Relaxed structures: BiSI

In BiSI, every I atom was replaced by Cl or Br. Each began in the structure of BiSI, and the atoms and the lattice relaxed within its symmetry.

BiSI (Pnma), relaxed in rev-vdW-DF2 (Quantum ESPRESSO):
{"group": "Pnma", "cell": {"a": 8.566, "b": 4.179, "c": 10.348}, "sites": [["Bi", "4c", 0.1331, 0.75, 0.1233], ["I", "4c", 0.0097, 0.75, 0.6695], ["S", "4c", 0.1613, 0.25, 0.9497]]}

BiSI (Pnma), relaxed in LDA (VASP):
{"group": "Pnma", "cell": {"a": 8.317, "b": 4.118, "c": 10.01}, "sites": [["Bi", "4c", 0.1418, 0.75, 0.1236], ["I", "4c", 0.0082, 0.75, 0.6671], ["S", "4c", 0.1617, 0.25, 0.9457]]}

BiSCl (Pnma), relaxed in rev-vdW-DF2 (Quantum ESPRESSO):
{"group": "Pnma", "cell": {"a": 7.811, "b": 4.003, "c": 9.923}, "sites": [["Bi", "4c", 0.1417, 0.75, 0.1341], ["Cl", "4c", 0.0176, 0.75, 0.6898], ["S", "4c", 0.1799, 0.25, 0.9496]]}

BiSCl (Pnma), relaxed in LDA (VASP):
{"group": "Pnma", "cell": {"a": 7.566, "b": 3.937, "c": 9.72}, "sites": [["Bi", "4c", 0.1485, 0.75, 0.1352], ["Cl", "4c", 0.0199, 0.75, 0.6905], ["S", "4c", 0.1825, 0.25, 0.9476]]}

BiSBr (Pnma), relaxed in rev-vdW-DF2 (Quantum ESPRESSO):
{"group": "Pnma", "cell": {"a": 8.242, "b": 4.072, "c": 9.854}, "sites": [["Bi", "4c", 0.1382, 0.75, 0.1323], ["Br", "4c", 0.0116, 0.75, 0.6731], ["S", "4c", 0.1677, 0.25, 0.9472]]}

BiSBr (Pnma), relaxed in LDA (VASP):
{"group": "Pnma", "cell": {"a": 7.975, "b": 4.007, "c": 9.588}, "sites": [["Bi", "4c", 0.1471, 0.75, 0.1329], ["Br", "4c", 0.0114, 0.75, 0.6717], ["S", "4c", 0.1691, 0.25, 0.9439]]}

BiSBr (Pnma), held on the lattice of BiSI, relaxed in r2SCAN+D3(BJ) (VASP):
{"group": "Pnma", "cell": {"a": 8.599, "b": 4.173, "c": 10.395}, "sites": [["Bi", "4c", 0.1137, 0.75, 0.1316], ["Br", "4c", 0.0212, 0.75, 0.6899], ["S", "4c", 0.1648, 0.25, 0.9617]]}

BiSBr (Pnma), held on the lattice of BiSI, relaxed in rev-vdW-DF2 (Quantum ESPRESSO):
{"group": "Pnma", "cell": {"a": 8.558, "b": 4.179, "c": 10.354}, "sites": [["Bi", "4c", 0.1182, 0.75, 0.1319], ["Br", "4c", 0.0198, 0.75, 0.6864], ["S", "4c", 0.1674, 0.25, 0.9591]]}

BiSBr (Pnma), held on the lattice of BiSI, relaxed in LDA (VASP):
{"group": "Pnma", "cell": {"a": 8.319, "b": 4.116, "c": 10.016}, "sites": [["Bi", "4c", 0.1247, 0.75, 0.1345], ["Br", "4c", 0.025, 0.75, 0.6848], ["S", "4c", 0.1685, 0.25, 0.957]]}

BiSBr (Pnma), held on the lattice of BiSI, relaxed in r2SCAN+D4 (VASP):
{"group": "Pnma", "cell": {"a": 8.634, "b": 4.183, "c": 10.45}, "sites": [["Bi", "4c", 0.112, 0.75, 0.1314], ["Br", "4c", 0.0221, 0.75, 0.6915], ["S", "4c", 0.1646, 0.25, 0.9627]]}
